Relaxed structures: CuInSe2

In CuInSe2, one In atom in 10 was replaced by Li, Co or W. All runs used one cell of 40 atoms, in which the atoms and the lattice relaxed.

CuInSe2 (I-42d), relaxed in HSEsol:
{"group": "I-42d", "cell": {"a": 5.755, "c": 11.576}, "sites": [["Cu", "4a", 0, 0, 0], ["In", "4b", 0, 0, 0.5], ["Se", "8d", 0.2242, 0.75, 0.125]]}

Li substituting for In in CuInSe2 (I-42d), 1 in 10, relaxed in r2SCAN:
{"group": "I-4", "cell": {"a": 12.909, "c": 11.644}, "sites": [["Cu", "2b", 0, 0, 0.5], ["Cu", "2d", 0, 0.5, 0.75], ["Cu", "8g", 0.0962, 0.2988, 0.0025], ["Cu", "8g", 0.0982, 0.7966, 0.2478], ["In", "2a", 0, 0, 0], ["In", "8g", 0.1009, 0.7998, 0.7494], ["In", "8g", 0.1026, 0.3071, 0.4953], ["Li", "2c", 0, 0.5, 0.25], ["Se", "8g", 0.0381, 0.1451, 0.3762], ["Se", "8g", 0.0405, 0.6577, 0.1303], ["Se", "8g", 0.0566, 0.6376, 0.6237], ["Se", "8g", 0.0627, 0.1558, 0.8738], ["Se", "8g", 0.2372, 0.7448, 0.3754]]}

Li substituting for In in CuInSe2 (I-42d), 1 in 10, relaxed in PBEsol:
{"group": "I-4", "cell": {"a": 12.807, "c": 11.578}, "sites": [["Cu", "2b", 0, 0, 0.5], ["Cu", "2d", 0, 0.5, 0.75], ["Cu", "8g", 0.0963, 0.2988, 0.0023], ["Cu", "8g", 0.0983, 0.797, 0.2483], ["In", "2a", 0, 0, 0], ["In", "8g", 0.1008, 0.7997, 0.7495], ["In", "8g", 0.1028, 0.3072, 0.4953], ["Li", "2c", 0, 0.5, 0.25], ["Se", "8g", 0.0364, 0.1444, 0.3763], ["Se", "8g", 0.0393, 0.6585, 0.1314], ["Se", "8g", 0.0575, 0.6357, 0.6236], ["Se", "8g", 0.0646, 0.1567, 0.8738], ["Se", "8g", 0.2354, 0.7438, 0.3756]]}

Li substituting for In in CuInSe2 (I-42d), 1 in 10, relaxed in r2SCAN+rVV10:
{"group": "I-4", "cell": {"a": 12.84, "c": 11.59}, "sites": [["Cu", "2b", 0, 0, 0.5], ["Cu", "2d", 0, 0.5, 0.75], ["Cu", "8g", 0.0963, 0.2987, 0.0025], ["Cu", "8g", 0.0983, 0.7966, 0.248], ["In", "2a", 0, 0, 0], ["In", "8g", 0.1009, 0.7998, 0.7494], ["In", "8g", 0.1025, 0.3075, 0.495], ["Li", "2c", 0, 0.5, 0.25], ["Se", "8g", 0.0377, 0.145, 0.3763], ["Se", "8g", 0.0397, 0.6573, 0.1312], ["Se", "8g", 0.0569, 0.6372, 0.6236], ["Se", "8g", 0.0632, 0.1559, 0.8738], ["Se", "8g", 0.2371, 0.7449, 0.3757]]}

Co substituting for In in CuInSe2 (I-42d), 1 in 10, spin-polarized, relaxed in r2SCAN:
{"group": "I-4", "cell": {"a": 12.897, "c": 11.604}, "sites": [["Co", "2c", 0, 0.5, 0.25], ["Cu", "2b", 0, 0, 0.5], ["Cu", "2d", 0, 0.5, 0.75], ["Cu", "8g", 0.0965, 0.3011, 0.0055], ["Cu", "8g", 0.0994, 0.7959, 0.2478], ["In", "2a", 0, 0, 0], ["In", "8g", 0.0986, 0.7997, 0.7499], ["In", "8g", 0.1006, 0.3054, 0.4944], ["Se", "8g", 0.0376, 0.1443, 0.3745], ["Se", "8g", 0.0396, 0.6513, 0.1358], ["Se", "8g", 0.0564, 0.6375, 0.6234], ["Se", "8g", 0.0643, 0.157, 0.8765], ["Se", "8g", 0.2395, 0.7457, 0.3758]]}

Co substituting for In in CuInSe2 (I-42d), 1 in 10, spin-polarized, relaxed in PBEsol:
{"group": "I-4", "cell": {"a": 12.775, "c": 11.533}, "sites": [["Co", "2c", 0, 0.5, 0.25], ["Cu", "2b", 0, 0, 0.5], ["Cu", "2d", 0, 0.5, 0.75], ["Cu", "8g", 0.096, 0.3018, 0.0069], ["Cu", "8g", 0.0995, 0.795, 0.247], ["In", "2a", 0, 0, 0], ["In", "8g", 0.0975, 0.7998, 0.7495], ["In", "8g", 0.101, 0.3059, 0.4936], ["Se", "8g", 0.0353, 0.1435, 0.374], ["Se", "8g", 0.037, 0.6489, 0.1398], ["Se", "8g", 0.0571, 0.6355, 0.6228], ["Se", "8g", 0.0672, 0.1584, 0.8777], ["Se", "8g", 0.2383, 0.7447, 0.3753]]}

Co substituting for In in CuInSe2 (I-42d), 1 in 10, spin-polarized, relaxed in r2SCAN+rVV10:
{"group": "I-4", "cell": {"a": 12.83, "c": 11.552}, "sites": [["Co", "2c", 0, 0.5, 0.25], ["Cu", "2b", 0, 0, 0.5], ["Cu", "2d", 0, 0.5, 0.75], ["Cu", "8g", 0.0965, 0.3011, 0.0055], ["Cu", "8g", 0.0995, 0.7959, 0.2478], ["In", "2a", 0, 0, 0], ["In", "8g", 0.0985, 0.7998, 0.7498], ["In", "8g", 0.1007, 0.3055, 0.4943], ["Se", "8g", 0.0371, 0.1442, 0.3745], ["Se", "8g", 0.0392, 0.6515, 0.1362], ["Se", "8g", 0.0566, 0.6371, 0.6233], ["Se", "8g", 0.0648, 0.1572, 0.8766], ["Se", "8g", 0.2393, 0.7456, 0.3759]]}

Co substituting for In in CuInSe2 (I-42d), 1 in 10, spin-polarized, relaxed in HSEsol:
{"group": "I-4", "cell": {"a": 12.792, "c": 11.525}, "sites": [["Co", "2c", 0, 0.5, 0.25], ["Cu", "2b", 0, 0, 0.5], ["Cu", "2d", 0, 0.5, 0.75], ["Cu", "8g", 0.0971, 0.3005, 0.0049], ["Cu", "8g", 0.0995, 0.7968, 0.2481], ["In", "2a", 0, 0, 0], ["In", "8g", 0.0992, 0.7994, 0.7499], ["In", "8g", 0.1003, 0.3048, 0.4949], ["Se", "8g", 0.039, 0.1448, 0.3745], ["Se", "8g", 0.0411, 0.6521, 0.1341], ["Se", "8g", 0.0559, 0.6387, 0.6234], ["Se", "8g", 0.0622, 0.1563, 0.8761], ["Se", "8g", 0.2404, 0.7464, 0.3759]]}

W substituting for In in CuInSe2 (I-42d), 1 in 10, spin-polarized, relaxed in r2SCAN:
{"group": "I-4", "cell": {"a": 12.928, "c": 11.67}, "sites": [["Cu", "2b", 0, 0, 0.5], ["Cu", "2d", 0, 0.5, 0.75], ["Cu", "8g", 0.0994, 0.7989, 0.248], ["Cu", "8g", 0.0996, 0.3026, 0.0034], ["In", "2a", 0, 0, 0], ["In", "8g", 0.0977, 0.8002, 0.7492], ["In", "8g", 0.102, 0.3007, 0.4978], ["Se", "8g", 0.0372, 0.1433, 0.374], ["Se", "8g", 0.0396, 0.6521, 0.1345], ["Se", "8g", 0.0551, 0.6381, 0.6241], ["Se", "8g", 0.064, 0.1576, 0.878], ["Se", "8g", 0.2389, 0.7436, 0.3726], ["W", "2c", 0, 0.5, 0.25]]}

W substituting for In in CuInSe2 (I-42d), 1 in 10, spin-polarized, relaxed in PBEsol:
{"group": "I-4", "cell": {"a": 12.835, "c": 11.594}, "sites": [["Cu", "2b", 0, 0, 0.5], ["Cu", "2d", 0, 0.5, 0.75], ["Cu", "8g", 0.0995, 0.7992, 0.2477], ["Cu", "8g", 0.1002, 0.3028, 0.0036], ["In", "2a", 0, 0, 0], ["In", "8g", 0.0973, 0.8003, 0.7489], ["In", "8g", 0.1024, 0.3011, 0.4974], ["Se", "8g", 0.0353, 0.1424, 0.3738], ["Se", "8g", 0.0376, 0.6528, 0.1359], ["Se", "8g", 0.0559, 0.6363, 0.6239], ["Se", "8g", 0.066, 0.1587, 0.8785], ["Se", "8g", 0.2374, 0.7428, 0.3719], ["W", "2c", 0, 0.5, 0.25]]}

W substituting for In in CuInSe2 (I-42d), 1 in 10, spin-polarized, relaxed in r2SCAN+rVV10:
{"group": "I-4", "cell": {"a": 12.858, "c": 11.615}, "sites": [["Cu", "2b", 0, 0, 0.5], ["Cu", "2d", 0, 0.5, 0.75], ["Cu", "8g", 0.0994, 0.799, 0.2477], ["Cu", "8g", 0.0995, 0.3027, 0.0035], ["In", "2a", 0, 0, 0], ["In", "8g", 0.0975, 0.8002, 0.7491], ["In", "8g", 0.1023, 0.3007, 0.4978], ["Se", "8g", 0.0368, 0.1432, 0.374], ["Se", "8g", 0.0396, 0.6526, 0.1344], ["Se", "8g", 0.0551, 0.6378, 0.6239], ["Se", "8g", 0.0644, 0.1578, 0.8781], ["Se", "8g", 0.2385, 0.7433, 0.3723], ["W", "2c", 0, 0.5, 0.25]]}

W substituting for In in CuInSe2 (I-42d), 1 in 10, spin-polarized, relaxed in HSEsol:
{"group": "I-4", "cell": {"a": 12.81, "c": 11.566}, "sites": [["Cu", "2b", 0, 0, 0.5], ["Cu", "2d", 0, 0.5, 0.75], ["Cu", "8g", 0.0989, 0.7987, 0.2478], ["Cu", "8g", 0.0991, 0.3023, 0.0028], ["In", "2a", 0, 0, 0], ["In", "8g", 0.0983, 0.8003, 0.7494], ["In", "8g", 0.1024, 0.3007, 0.4984], ["Se", "8g", 0.039, 0.1445, 0.3744], ["Se", "8g", 0.0415, 0.6512, 0.1323], ["Se", "8g", 0.0543, 0.64, 0.6243], ["Se", "8g", 0.0621, 0.1564, 0.8773], ["Se", "8g", 0.2398, 0.7441, 0.3727], ["W", "2c", 0, 0.5, 0.25]]}
